Cubic Gd4IrIn from first principles

The starting structure is Materials Project mp-1192794.

VASP relaxed the atoms and the lattice in PBE+U, with PBE PAW potentials (In_d, Gd, Ir), a 520 eV cutoff, Gaussian smearing of 0.1 eV, U = 6 eV on Gd f and 3×3×3 k-points along the computed cell's own vectors. The spins are collinear and spin–orbit coupling is left out, so no moment has an orbital part. An atom's moment is the part within a sphere round it, so the atoms' moments needn't add up to the cell's.

Computing times, on virtual CPUs of a shared Intel Xeon server
Method | k-points | Work | Runs | Total CPU time
PBE+U (VASP) | 3×3×3 | 1 cell of 24 atoms, relaxed | 2 | 8.6 h
A total includes any relaxation, mostly from another method's geometry, and further runs for band edges, spin states, other properties or references, whose cells and meshes can differ.

The PBE+U formation energy is against the pure elements, each relaxed by the same method, and has no fitted corrections. In a test on known compounds, such values lay typically 0.05 eV per atom from measured enthalpies, and over 0.18 in one case of ten. It doesn't show whether the crystal is stable against other compounds.

The crystal is cubic, F-43m (No. 216), with a = 13.869 Å. These and the sites are of the conventional cell, and the computed one has 24 atoms.

Element | Site | Position | Spin moment in PBE+U (μB)
In | 16e | 0.0823, 0.0823, 0.4177 | −0.02
Gd | 24g | 0.0601, 1/4, 1/4 | 7.03
Gd | 24f | 0, 0, 0.1914 | 6.95
Gd | 16e | 0.1513, 0.1513, 0.6513 | 6.97
Ir | 16e | 0.1411, 0.1411, 0.8589 | −0.15

Property | Method and value
Net spin moment of the 24-atom cell | PBE+U gives 118.09 μB
Formation energy | PBE+U gives −0.514 eV/atom
Volume | PBE+U gives 27.79 Å³ per atom

In PBE+U the state given has parallel spins, and no gap or one of under 0.1 eV. Its spins started with sizes of 7 μB on Gd. The crystal was relaxed from a start with parallel spins. No other order was tried, so the true one is left open. The relaxation kept the symmetry of the atoms and their starting spins. Any distortions of under 0.02 Å were then averaged out.